Crystal record: ScZrFeGe2 (C2/m)

The starting structure is a calculated one from the Open Quantum Materials Database.

How was it computed?
The geometry is from r2SCAN (500 eV cutoff) under symmetry constraints. Values from the hybrid HSE06, PBEsol and the machine-learned potential MACE-MPA-0 follow a separate relaxation.

Computing times, on virtual CPUs of a shared AMD EPYC server
Method | k-points | One run
r2SCAN | 10×10×4 | 2.3 min on 1 CPU
PBEsol | 10×10×4 | 1.7 min on 1 CPU
r2SCAN+rVV10 | 10×10×4 | 94 s on 1 CPU
HSE03 | 10×10×4 | 94 s on 12 CPUs
HSE06 | 10×10×4 | 73 s on 12 CPUs
MACE-MPA-0 | n/a | under 1 s on 1 CPU
One run is the wall time to compute the 10-atom cell from scratch, at fixed geometry with those k-points, plus any analysis of its bands, orbitals and charges, which differs between methods.

The properties listed below are for a state with no moment on Fe. HSE06 tends to make a metal's bands too wide and its moments too large, so a GGA is often nearer to measurement. The density of states is a broadened average over interpolated bands, and can be 20% or more from the value at the Fermi level itself.

What does the calculation predict?
Property | r2SCAN | HSE06 | PBEsol | MACE-MPA-0
Formation energy (eV/atom) | −0.627 | −0.487 | −0.761 | −0.676
Volume per atom (Å³) | 16.82 | 16.72 | 16.45 | 17.11
Bulk modulus (GPa) | 136 | n/a | 139 | 119
Density of states at E_F (states/eV per atom) | 0.65 | 0.44 | 0.72 | n/a
Shear modulus (GPa) | 82 | n/a | 79 | 61
Debye temperature from elasticity (K) | 452 | n/a | 442 | 394
Highest phonon at Γ (cm⁻¹) | n/a | n/a | 340 | 300

It has no band gap in r2SCAN, and the states at the Fermi level are mainly Fe d and Zr d. It has none in HSE03 or HSE06 either.

What is known of its stability?
At 0 K, PBEsol finds no imaginary vibration at the zone centre.

Where are the atoms?
data_ScZrFeGe2
_symmetry_space_group_name_H-M 'C2/m'
_symmetry_Int_Tables_number 12
_cell_length_a 10.016
_cell_length_b 3.971
_cell_length_c 9.649
_cell_angle_alpha 90
_cell_angle_beta 118.8
_cell_angle_gamma 90
loop_
_atom_site_label
_atom_site_fract_x
_atom_site_fract_y
_atom_site_fract_z
Sc1 0.0011 0 0.8296
Fe1 0.2772 0 0.1265
Ge1 0.6499 0 0.0723
Ge2 0.5154 0 0.3715
Zr1 0.1845 0 0.6022